Relaxed structures: In3GaP4

One point defect at a time was put into In3GaP4: O interstitial; He interstitial; H interstitial. The perfect cell has 32 atoms. Its lattice was held, and the atoms relaxed.

A neutral O interstitial in In3GaP4 (P-43m), 32-atom cell, relaxed in r2SCAN (VASP):
33
Lattice="5.7908 5.7908 -5.7908 5.7908 -5.7908 5.7908 -5.7908 -5.7908 -5.7908" pbc="T T T"
In -0.014 -2.884 -8.651
In 2.888 0.017 -8.668
P 1.509 -4.299 -7.195
P 4.279 -1.495 -7.165
O -3.222 -3.892 -6.809
In -0.013 -5.755 -5.78
Ga 2.909 -2.945 -5.841
In 5.783 0.031 -5.78
Ga -2.618 -2.671 -5.57
P 1.475 -1.621 -4.517
P 4.279 -4.269 -4.391
P 4.263 1.519 -4.378
P -1.425 -4.26 -4.286
In 2.877 -0.169 -3.065
In 2.888 -5.773 -2.879
In 5.782 -2.884 -2.866
In 8.673 -0.001 -2.897
In 0.057 -2.881 -2.814
P 1.3 1.216 -1.684
P 4.369 -7.177 -1.364
P 7.331 -4.233 -1.376
P 4.263 -1.482 -1.376
P 10.04 -1.521 -1.378
P 1.538 -4.27 -1.341
In 5.851 -5.706 0.015
Ga 2.893 -2.873 0.012
Ga 8.686 -2.881 0.022
In 11.522 -0.044 0.027
P 1.493 -7.288 1.397
P 4.247 -4.273 1.37
P 1.505 -1.501 1.405
P 7.296 -1.491 1.395
In 5.726 -2.868 2.847

A neutral O interstitial in In3GaP4 (P-43m), 32-atom cell, relaxed in PBEsol (VASP):
33
Lattice="5.7681 5.7681 -5.7681 5.7681 -5.7681 5.7681 -5.7681 -5.7681 -5.7681" pbc="T T T"
In -0.019 -2.873 -8.611
In 2.874 0.014 -8.631
P 1.502 -4.287 -7.17
P 4.263 -1.487 -7.134
O -3.171 -3.88 -6.809
In -0.016 -5.729 -5.755
Ga 2.9 -2.939 -5.823
In 5.756 0.036 -5.756
Ga -2.613 -2.659 -5.549
P 1.458 -1.625 -4.508
P 4.262 -4.252 -4.371
P 4.244 1.514 -4.356
P -1.424 -4.244 -4.266
In 2.865 -0.184 -3.066
In 2.875 -5.749 -2.868
In 8.636 -0.007 -2.89
In 0.054 -2.87 -2.798
In 5.755 -2.872 -2.848
P 1.302 1.206 -1.685
P 4.353 -7.142 -1.358
P 7.306 -4.212 -1.37
P 4.245 -1.473 -1.369
P 10.004 -1.509 -1.371
P 1.533 -4.253 -1.333
In 5.83 -5.676 0.016
Ga 2.881 -2.858 0.015
Ga 8.654 -2.864 0.027
In 11.482 -0.039 0.031
P 1.477 -7.261 1.391
P 4.229 -4.257 1.368
P 1.496 -1.498 1.405
P 7.264 -1.482 1.39
In 5.703 -2.856 2.839

A neutral He interstitial in In3GaP4 (P-43m), 32-atom cell, relaxed in r2SCAN (VASP):
{"group": "I-43m", "cell": {"a": 11.582}, "sites": [["Ga", "8c", 0.2496, 0.2496, 0.7504], ["He", "2a", 0, 0, 0], ["In", "12d", 0, 0.25, 0.5], ["In", "12e", 0, 0, 0.2513], ["P", "8c", 0.1319, 0.1319, 0.1319], ["P", "24g", 0.1303, 0.3694, 0.3694]]}

A neutral He interstitial in In3GaP4 (P-43m), 32-atom cell, relaxed in PBEsol (VASP):
{"group": "I-43m", "cell": {"a": 11.536}, "sites": [["Ga", "8c", 0.2495, 0.2495, 0.7505], ["He", "2a", 0, 0, 0], ["In", "12d", 0, 0.25, 0.5], ["In", "12e", 0, 0, 0.2513], ["P", "8c", 0.1318, 0.1318, 0.1318], ["P", "24g", 0.1303, 0.3695, 0.3695]]}

A neutral H interstitial in In3GaP4 (P-43m), 32-atom cell, relaxed in r2SCAN (VASP):
{"group": "R3m", "cell": {"a": 16.379, "c": 10.03}, "sites": [["Ga", "3a", 0, 0, 0.7151], ["Ga", "9b", 0.0014, 0.5007, 0.7505], ["H", "3a", 0, 0, 0.8941], ["In", "9b", 0.0837, 0.1675, 0.4119], ["In", "9b", 0.1746, 0.0873, 0.0909], ["In", "18c", 0.0834, 0.4159, 0.4139], ["P", "3a", 0, 0, 0.0459], ["P", "9b", 0.0002, 0.5001, 0.9868], ["P", "9b", 0.0813, 0.1626, 0.664], ["P", "9b", 0.1767, 0.0884, 0.3415], ["P", "18c", 0.0076, 0.2537, 0.0012]]}

A neutral H interstitial in In3GaP4 (P-43m), 32-atom cell, relaxed in PBEsol (VASP):
{"group": "R3m", "cell": {"a": 16.315, "c": 9.991}, "sites": [["Ga", "3a", 0, 0, 0.7137], ["Ga", "9b", 0.0016, 0.5008, 0.7505], ["H", "3a", 0, 0, 0.8947], ["In", "9b", 0.0836, 0.1673, 0.4119], ["In", "9b", 0.175, 0.0875, 0.0908], ["In", "18c", 0.0833, 0.4157, 0.4138], ["P", "3a", 0, 0, 0.047], ["P", "9b", 0.0004, 0.5002, 0.9869], ["P", "9b", 0.0814, 0.1629, 0.6643], ["P", "9b", 0.1766, 0.0883, 0.3417], ["P", "18c", 0.0076, 0.2538, 0.001]]}
